Relaxed structures: IrCoNi2Si4

Biaxial strain was applied to IrCoNi2Si4 in the (001) plane. Positive strain is tensile. Indices refer to the conventional cell of the ordered crystal (Pm). The atoms and the rest of the lattice relaxed, so that the only stress is the imposed one.

IrCoNi2Si4 (Pm), relaxed in PBEsol (VASP):
{"group": "Pm", "cell": {"a": 5.197, "b": 3.264, "c": 5.854, "beta": 90.06}, "sites": [["Co", "1a", 0.5041, 0, 0.3012], ["Ir", "1b", 0.4955, 0.5, 0.6927], ["Ni", "1a", 0.0105, 0, 0.1957], ["Ni", "1b", 0.995, 0.5, 0.8083], ["Si", "1a", 0.178, 0, 0.5686], ["Si", "1a", 0.6833, 0, 0.9417], ["Si", "1b", 0.3229, 0.5, 0.0842], ["Si", "1b", 0.8107, 0.5, 0.4077]]}

IrCoNi2Si4 (Pm), -3% biaxial strain in the (001) plane, relaxed in PBEsol (VASP):
{"group": "Pm", "cell": {"a": 5.041, "b": 3.166, "c": 6.031, "beta": 90.07}, "sites": [["Co", "1a", 0.5034, 0, 0.7015], ["Ir", "1b", 0.4972, 0.5, 0.3046], ["Ni", "1a", 0.0102, 0, 0.8008], ["Ni", "1b", 0.9966, 0.5, 0.1927], ["Si", "1a", 0.1753, 0, 0.4368], ["Si", "1a", 0.6876, 0, 0.0538], ["Si", "1b", 0.3204, 0.5, 0.921], ["Si", "1b", 0.8093, 0.5, 0.5889]]}

IrCoNi2Si4 (Pm), -1.5% biaxial strain in the (001) plane, relaxed in PBEsol (VASP):
{"group": "Pm", "cell": {"a": 5.119, "b": 3.215, "c": 5.939, "beta": 90.01}, "sites": [["Co", "1a", 0.5039, 0, 0.2999], ["Ir", "1b", 0.4962, 0.5, 0.694], ["Ni", "1a", 0.0105, 0, 0.1974], ["Ni", "1b", 0.9956, 0.5, 0.8078], ["Si", "1a", 0.1767, 0, 0.566], ["Si", "1a", 0.6852, 0, 0.9439], ["Si", "1b", 0.3219, 0.5, 0.0816], ["Si", "1b", 0.8101, 0.5, 0.4094]]}

IrCoNi2Si4 (Pm), +1.5% biaxial strain in the (001) plane, relaxed in PBEsol (VASP):
{"group": "Pm", "cell": {"a": 5.275, "b": 3.312, "c": 5.773, "beta": 90.09}, "sites": [["Co", "1a", 0.5042, 0, 0.3023], ["Ir", "1b", 0.495, 0.5, 0.6915], ["Ni", "1a", 0.0103, 0, 0.1941], ["Ni", "1b", 0.9947, 0.5, 0.8086], ["Si", "1a", 0.1792, 0, 0.5711], ["Si", "1a", 0.6818, 0, 0.9395], ["Si", "1b", 0.3236, 0.5, 0.087], ["Si", "1b", 0.8112, 0.5, 0.4058]]}

IrCoNi2Si4 (Pm), +3% biaxial strain in the (001) plane, relaxed in PBEsol (VASP):
{"group": "Pm", "cell": {"a": 5.353, "b": 3.361, "c": 5.692, "beta": 90.09}, "sites": [["Co", "1a", 0.504, 0, 0.3034], ["Ir", "1b", 0.4945, 0.5, 0.6905], ["Ni", "1a", 0.0099, 0, 0.1924], ["Ni", "1b", 0.9948, 0.5, 0.8089], ["Si", "1a", 0.1804, 0, 0.5735], ["Si", "1a", 0.6806, 0, 0.9372], ["Si", "1b", 0.3241, 0.5, 0.0901], ["Si", "1b", 0.8116, 0.5, 0.4038]]}

IrCoNi2Si4 (Pm), +3% biaxial strain in the (001) plane, other dimensions held, relaxed in PBEsol (VASP):
{"group": "Pm", "cell": {"a": 5.353, "b": 3.361, "c": 5.854, "beta": 90.06}, "sites": [["Co", "1a", 0.5025, 0, 0.3006], ["Ir", "1b", 0.4965, 0.5, 0.6928], ["Ni", "1a", 0.0076, 0, 0.1968], ["Ni", "1b", 0.9965, 0.5, 0.8066], ["Si", "1a", 0.1836, 0, 0.5714], ["Si", "1a", 0.6815, 0, 0.9387], ["Si", "1b", 0.3229, 0.5, 0.0859], ["Si", "1b", 0.8088, 0.5, 0.4072]]}
